Tetragonal SnNb2CGe2 from first principles

SnNb2CGe2 was modelled from SnSi2CGe2 (I-4m2; itself made from SiGe by substitution) by replacing Si by Nb.

How was it computed?
We optimised the atoms and lattice with plane-wave r2SCAN in our DFT code, keeping the symmetry. For comparison we relaxed it with PBEsol (our DFT code) and the machine-learned potential PET-OMAD-S.

Computing times, on virtual CPUs of a shared Intel Xeon (Granite Rapids) server
Method | k-points | One run
r2SCAN (our DFT code) | 9×9×9 | 3.3 min on 1 CPU
r2SCAN (VASP) | 9×9×9 | not given
PBEsol (our DFT code) | 9×9×9 | 87 s on 1 CPU
r2SCAN+rVV10 (VASP) | 9×9×9 | not given
PET-OMAD-S | n/a | under 1 s on 1 CPU
One run is the wall time to compute the 6-atom cell from scratch, at fixed geometry with those k-points, plus any analysis of its bands, orbitals and charges, which differs between methods.

The cell's proportions changed by 50% as it relaxed. A machine-learned potential finds that this structure, once disturbed, distorts and gains at least 166 meV per atom. The density of states is a broadened average over interpolated bands, and can be 20% or more from the value at the Fermi level itself. The formation energy's elemental references include diamond-cubic C.

Where are the atoms?
data_SnNb2CGe2
_symmetry_space_group_name_H-M 'I-4m2'
_symmetry_Int_Tables_number 119
_cell_length_a 3.39
_cell_length_b 3.39
_cell_length_c 21.386
_cell_angle_alpha 90
_cell_angle_beta 90
_cell_angle_gamma 90
loop_
_atom_site_label
_atom_site_fract_x
_atom_site_fract_y
_atom_site_fract_z
C1 0 0.5 0.25
Nb1 0 0 0.1982
Ge1 0.5 0 0.1019
Sn1 0 0 0.5

What does the calculation predict?
Method | Formation energy (eV/atom) | Volume per atom (Å³) | Bulk modulus (GPa) | Density of states at E_F (states/eV per atom)
r2SCAN | 0.228 | 20.48 | n/a | 0.43
PBEsol | 0.235 | 19.56 | n/a | 0.46
PET-OMAD-S | 0.235 | 19.91 | 72 | n/a

It has no band gap in r2SCAN, and the states at the Fermi level are mainly Nb d. With 13×13×13 k-points in place of 9×9×9, r2SCAN gives a density of states at E_F of 0.49 states/eV per atom.

What is known of its stability?
At 0 K, PET-OMAD-S finds no imaginary vibration in a supercell of 24 atoms. In r2SCAN it is unstable against its elements.